Ag2Cu4BiAsSe8 (Amm2)

Ag2Cu4BiAsSe8 was built from AgCu2SbSe4 (I-42m) by replacing Sb by As, then replacing 50% of the As by Bi in an ordered pattern.

Structure relaxed by r2SCAN in our DFT code. Also run on that structure: OFR2 (VASP). Relaxed separately: PBEsol (VASP) and the machine-learned potential PET-OMat-S.

Computing times, on virtual CPUs of a shared AMD EPYC server
Method | k-points | One run
r2SCAN (our DFT code) | 5×5×4 | 2.9 min on 2 CPUs
r2SCAN (VASP) | 5×5×4 | not given
PBEsol (VASP) | 5×5×4 | not given
OFR2 (VASP) | 5×5×4 | not given
r2SCAN+D3(BJ)-ATM (our DFT code) | 5×5×4 | 87 s on 2 CPUs
HSE06 (our DFT code) | 5×5×4 | 2 min on 12 CPUs
HISS (our DFT code) | 5×5×4 | 1.7 min on 12 CPUs
PET-OMat-S | n/a | under 1 s on 1 CPU
One run is the wall time to compute the 16-atom cell from scratch, at fixed geometry with those k-points, plus any analysis of its bands, orbitals and charges, which differs between methods.

OFR2 is an orbital-free form of r2SCAN, made for metals, which takes the density's Laplacian in place of the kinetic energy density. The density of states is a broadened average over interpolated bands, and can be 20% or more from the value at the Fermi level itself.

data_Ag2Cu4BiAsSe8
_symmetry_space_group_name_H-M 'Amm2'
_symmetry_Int_Tables_number 38
_cell_length_a 8.225
_cell_length_b 8.229
_cell_length_c 11.293
_cell_angle_alpha 90
_cell_angle_beta 90
_cell_angle_gamma 90
loop_
_atom_site_label
_atom_site_fract_x
_atom_site_fract_y
_atom_site_fract_z
Cu1 0.2562 0.2498 0.25
Se1 0 0.2434 0.15
Se2 0.5 0.2354 0.1312
Se3 0.2654 0 0.862
Se4 0.2605 0 0.3561
Ag1 0 0 0.9966
Ag2 0.5 0 0.5065
Bi1 0 0 0.5015
As1 0.5 0 0.9969

At 0 K, PET-OMat-S finds no imaginary vibration at the zone centre. Its r2SCAN energy of mixing from AgCu2AsSe4 and AgCu2BiSe4 in the I-42m structure is +12 meV/atom.

Formation energy (eV/atom): r2SCAN gives −0.167, PBEsol gives −0.098, PET-OMat-S gives −0.132
Volume per atom (Å³): r2SCAN gives 23.89, PBEsol gives 23.31, PET-OMat-S gives 24.58
Bulk modulus (GPa): PET-OMat-S gives 54
Density of states within 0.4 eV of E_F (states/eV per atom): r2SCAN gives 0.43, PBEsol gives 0.48, OFR2 gives 0.48

It has no band gap in r2SCAN, and the states at the Fermi level are mainly Se p and Cu d.